Relaxed structures: SiO2

In SiO2, every Si atom was replaced by Ge or Sn. Each began in the structure of SiO2, and the atoms and the lattice relaxed within its symmetry.

SiO2 (P63/mmc), unstable to distortion according to a learned potential, relaxed in PBEsol (VASP):
{"group": "P6_3/mmc", "cell": {"a": 5.259, "c": 8.583}, "sites": [["O", "2c", "1/3", "2/3", 0.25], ["O", "6g", 0, 0.5, 0], ["Si", "4f", "1/3", "2/3", 0.0624]]}

GeO2 (P63/mmc), unstable to distortion according to a learned potential, relaxed in PBEsol (VASP):
{"group": "P6_3/mmc", "cell": {"a": 5.614, "c": 9.164}, "sites": [["Ge", "4f", "1/3", "2/3", 0.0624], ["O", "2c", "1/3", "2/3", 0.25], ["O", "6g", 0, 0.5, 0]]}

SnO2 (P63/mmc), unstable to distortion according to a learned potential, relaxed in PBEsol (VASP):
{"group": "P6_3/mmc", "cell": {"a": 6.255, "c": 10.212}, "sites": [["O", "2c", "1/3", "2/3", 0.25], ["O", "6g", 0, 0.5, 0], ["Sn", "4f", "1/3", "2/3", 0.0625]]}
